Zr5Ga2C3 (R-3m)

The starting structure is a calculated one, made by putting other elements into a structure from the Materials Project or the Crystallography Open Database and relaxing it with the learned potential PET-OMat.

How was it computed?
Structure relaxed by r2SCAN in our DFT code. Relaxed separately: PBEsol (our DFT code).

Computing times, on virtual CPUs of a shared AMD EPYC server
Method | k-points | One run
r2SCAN (our DFT code) | 10×10×10 | 1.9 min on 1 CPU
PBEsol (our DFT code) | 10×10×10 | 64 s on 1 CPU
TM (VASP) | 10×10×10 | not given
r2SCAN (our DFT code, second run) | 10×10×10 | 80 s on 1 CPU
HSE06 (our DFT code) | 10×10×10 | 49 s on 16 CPUs
One run is the wall time to compute the 10-atom cell from scratch, at fixed geometry with those k-points, plus any analysis of its bands, orbitals and charges, which differs between methods.

The formation energy's elemental references include diamond-cubic C. The density of states is a broadened average over interpolated bands, and can be 20% or more from the value at the Fermi level itself.

Where are the atoms?
The crystal is trigonal (R-3m). Its primitive cell in JSON:
{"lattice_angstrom": [[-1.6699, 2.8923, 0.0], [1.6699, 2.8923, 0.0], [-1.6699, -0.9641, -16.8245]], "species": ["C", "C", "C", "Ga", "Ga", "Zr", "Zr", "Zr", "Zr", "Zr"], "fractional": [[0.5, 0.0, 0.5], [0.3614, 0.2772, 0.9158], [0.6386, 0.7228, 0.0842], [0.0967, 0.8065, 0.7098], [0.9033, 0.1935, 0.2902], [0.0, 0.0, 0.0], [0.1917, 0.6165, 0.4248], [0.8083, 0.3835, 0.5752], [0.2819, 0.4362, 0.1543], [0.7181, 0.5638, 0.8457]]}

What does the calculation predict?
Property | r2SCAN | PBEsol
Formation energy (eV/atom) | −0.924 | −0.846
Volume per atom (Å³) | 16.25 | 15.86
Bulk modulus (GPa) | 146 | 147
Density of states at E_F (states/eV per atom) | 0.28 | 0.31

It has no band gap in r2SCAN, and the states at the Fermi level are mainly Zr d. It has none in HSE06 either.

What is known of its stability?
At 0 K, PBEsol finds no imaginary vibration at the zone centre, though the machine-learned potential PET-MAD-S 1.6 finds it unstable, with imaginary vibration in a supercell of 40 atoms (down to 60i cm⁻¹).